Relaxed structures: SiCl2

One point defect at a time was put into SiCl2: Si-on-Cl antisite (site 1 of 2); Si interstitial; Li interstitial. The perfect cell has 24 atoms. Its lattice was held, and the atoms relaxed.

SiCl2 (Pnma), relaxed in r2SCAN+D3(BJ) (our DFT code):
{"group": "Pnma", "cell": {"a": 6.539, "b": 3.958, "c": 12.756}, "sites": [["Cl", "4c", 0.1703, 0.75, 0.4066], ["Cl", "4c", 0.2019, 0.25, 0.1632], ["Si", "4c", 0.0941, 0.25, 0.0124]]}

SiCl2 (Pnma), relaxed in rVV10 (our DFT code):
{"group": "Pnma", "cell": {"a": 6.454, "b": 3.996, "c": 12.582}, "sites": [["Cl", "4c", 0.1628, 0.75, 0.4043], ["Cl", "4c", 0.2055, 0.25, 0.1674], ["Si", "4c", 0.0954, 0.25, 0.0126]]}

SiCl2 (Pnma), relaxed in vdW-DF3-opt1 (Quantum ESPRESSO):
{"group": "Pnma", "cell": {"a": 6.416, "b": 3.973, "c": 12.568}, "sites": [["Cl", "4c", 0.1619, 0.75, 0.4052], ["Cl", "4c", 0.2041, 0.25, 0.1673], ["Si", "4c", 0.0955, 0.25, 0.0128]]}

A neutral Si-on-Cl antisite (site 1 of 2) in SiCl2 (Pnma), 24-atom cell, spin-polarized, relaxed in r2SCAN+D3(BJ) (our DFT code):
24
Lattice="-3.9578 6.5392 0 -3.9578 -6.5392 0 3.9578 0 12.7565" pbc="T T T"
Si -3.958 1.262 0.116
Si -3.958 -5.36 0.233
Cl -5.934 -2.526 1.175
Cl -1.981 -2.526 1.175
Cl -3.958 0.555 2.05
Si 0 -0.152 2.216
Cl -3.958 -3.099 4.27
Cl -3.958 3.344 4.352
Cl -5.898 0.369 5.195
Cl -2.017 0.369 5.195
Si -3.958 -2.422 6.213
Si 0 -2.409 6.244
Si -1.985 -1.18 6.539
Si -1.973 5.359 6.539
Cl 0 2.561 7.538
Cl 0 -3.908 7.636
Cl -1.995 -0.46 8.453
Cl 1.995 -0.46 8.453
Cl -1.986 -3.352 10.65
Cl -1.972 3.187 10.65
Cl -3.958 -0.296 11.514
Cl 0 -0.298 11.541
Si -2.014 2.451 12.564
Si 2.014 2.451 12.564

A neutral Si-on-Cl antisite (site 1 of 2) in SiCl2 (Pnma), 24-atom cell, spin-polarized, relaxed in rVV10 (our DFT code):
24
Lattice="-3.9957 6.4537 0 -3.9957 -6.4537 0 3.9957 0 12.5822" pbc="T T T"
Si -3.996 1.256 0.121
Si -3.996 -5.349 0.246
Cl -5.989 -2.418 1.204
Cl -2.003 -2.418 1.204
Cl -3.996 0.499 2.068
Si 0 -0.176 2.273
Cl -3.996 -3.108 4.168
Cl -3.996 3.257 4.245
Cl -5.947 0.392 5.078
Cl -2.045 0.392 5.078
Si -3.996 -2.415 6.132
Si 0 -2.399 6.159
Si -2.004 -1.168 6.45
Si -1.992 5.285 6.45
Cl 0 2.471 7.481
Cl -3.996 2.538 7.565
Cl -2.003 -0.42 8.376
Cl 2.003 -0.42 8.376
Cl -1.988 -3.285 10.476
Cl -2.008 3.168 10.476
Cl -3.996 -0.236 11.188
Cl 0 -0.31 11.341
Si -2.047 2.432 12.416
Si 2.047 2.432 12.416

A neutral Si interstitial in SiCl2 (Pnma), 24-atom cell, relaxed in r2SCAN+D3(BJ) (our DFT code):
25
Lattice="-3.9578 6.5392 0 -3.9578 -6.5392 0 3.9578 0 12.7565" pbc="T T T"
Si -3.866 0.782 0.122
Si -3.823 -5.696 0.259
Cl -1.966 3.66 1.031
Cl -1.861 -2.981 1.256
Cl -3.947 -0.011 1.996
Cl 0.27 0.218 2.193
Cl -4.007 -2.865 3.994
Cl -4.042 3.913 4.188
Cl -2.106 0.662 4.677
Cl -5.835 0.814 5.058
Si -4.014 -2.124 5.896
Si -0.159 -1.852 6.092
Si -2.188 -0.63 6.293
Si -1.995 5.715 6.274
Cl -0.14 2.839 7.224
Cl -0.024 -3.41 7.427
Cl 2.29 -0.192 8.239
Si -2.684 0.367 8.42
Cl -2.249 -1.546 9.149
Cl -1.72 -4.171 10.631
Cl -1.786 2.909 10.73
Cl 0.099 -0.699 11.467
Cl -0.004 5.775 11.763
Si 2.095 1.975 12.638
Si -1.852 2.076 12.601

A neutral Si interstitial in SiCl2 (Pnma), 24-atom cell, relaxed in rVV10 (our DFT code):
25
Lattice="-3.9957 6.4537 0 -3.9957 -6.4537 0 3.9957 0 12.5822" pbc="T T T"
Si -3.9 0.733 0.124
Si -3.856 -5.631 0.252
Cl -2.014 3.641 1.069
Cl -1.88 -2.906 1.23
Cl -4.032 -0.058 2.018
Cl 0.313 0.204 2.208
Cl -4.039 -2.898 3.915
Cl -4.098 3.826 4.072
Cl -2.127 0.725 4.543
Cl -5.844 0.868 4.994
Si -4.048 -2.105 5.821
Si -0.181 -1.804 5.98
Si -2.22 -0.559 6.197
Si -2.024 5.639 6.185
Cl -0.123 2.766 7.196
Cl -0.029 -3.37 7.353
Cl 2.26 -0.209 8.193
Si -2.765 0.455 8.332
Cl -2.195 -1.467 9.043
Cl -1.756 -4.114 10.455
Cl -1.756 2.874 10.498
Cl 0.148 -0.777 11.294
Cl -0.034 5.643 11.583
Si -1.858 2.037 12.397
Si 2.108 1.941 12.486

A neutral Li interstitial in SiCl2 (Pnma), 24-atom cell, relaxed in r2SCAN+D3(BJ) (our DFT code):
25
Lattice="-3.9578 6.5392 0 -3.9578 -6.5392 0 3.9578 0 12.7565" pbc="T T T"
Si -3.99 -5.606 0.15
Si -3.926 0.933 0.15
Cl -1.979 -2.909 1.211
Cl -1.979 3.659 1.238
Cl -3.937 0.247 2.132
Cl -0.021 0.247 2.132
Li -1.979 -1.109 3.197
Cl -3.85 -2.697 4.264
Cl -4.066 3.842 4.264
Cl -1.979 0.481 5.142
Cl -5.937 0.585 5.179
Si -3.961 -2.115 6.277
Si 0.004 -2.115 6.277
Si -1.979 5.579 6.534
Si -1.979 -1.003 6.638
Cl 0.039 -3.762 7.487
Cl -0.039 2.777 7.487
Cl 1.979 -0.272 8.468
Cl -1.979 -0.176 8.5
Cl -1.979 -3.697 10.698
Cl -1.979 2.773 10.711
Cl 0.036 -0.655 11.619
Cl -0.036 5.885 11.619
Si -1.979 2.034 12.62
Si 1.979 2.132 12.62

A neutral Li interstitial in SiCl2 (Pnma), 24-atom cell, relaxed in rVV10 (our DFT code):
25
Lattice="-3.9957 6.4537 0 -3.9957 -6.4537 0 3.9957 0 12.5822" pbc="T T T"
Si -4.03 -5.508 0.122
Si -3.961 0.946 0.122
Cl -1.998 -2.792 1.173
Cl -1.998 3.688 1.236
Cl -3.984 0.267 2.137
Cl -0.011 0.267 2.137
Li -1.998 -1.063 3.131
Cl -3.874 -2.723 4.179
Cl -4.118 3.731 4.179
Cl -1.998 0.506 5.091
Cl -5.994 0.591 5.092
Si -3.998 -2.128 6.213
Si 0.002 -2.128 6.213
Si -1.998 5.479 6.461
Si -1.998 -1.019 6.588
Cl -3.96 2.659 7.438
Cl -0.036 2.659 7.438
Cl 1.998 -0.272 8.415
Cl -1.998 -0.195 8.477
Cl -1.998 -3.586 10.483
Cl -1.998 2.784 10.476
Cl 0.045 -0.675 11.42
Cl -0.045 5.779 11.42
Si -1.998 2.03 12.405
Si 1.998 2.146 12.426

A neutral Li interstitial in SiCl2 (Pnma), 24-atom cell, relaxed in vdW-DF3-opt1 (Quantum ESPRESSO):
25
Lattice="-3.9726 6.416 0 -3.9726 -6.416 0 3.9726 0 12.5678" pbc="T T T"
Si -4.007 -5.497 0.129
Si -3.938 0.919 0.129
Cl -1.986 -2.794 1.174
Cl -1.986 3.649 1.231
Cl -3.96 0.257 2.134
Cl -0.013 0.257 2.134
Li -1.986 -1.074 3.151
Cl -3.848 -2.682 4.174
Cl -4.097 3.734 4.174
Cl -1.986 -5.804 5.086
Cl -1.986 0.52 5.081
Si -3.974 -2.096 6.197
Si 0.002 -2.096 6.197
Si -1.986 5.47 6.445
Si -1.986 -0.99 6.572
Cl -3.934 2.662 7.416
Cl -0.038 2.662 7.416
Cl 1.986 -0.262 8.394
Cl -1.986 -0.178 8.455
Cl -1.986 -3.591 10.476
Cl -1.986 2.747 10.477
Cl 0.044 -0.694 11.42
Cl -0.044 5.722 11.42
Si -1.986 2.004 12.399
Si 1.986 2.116 12.413
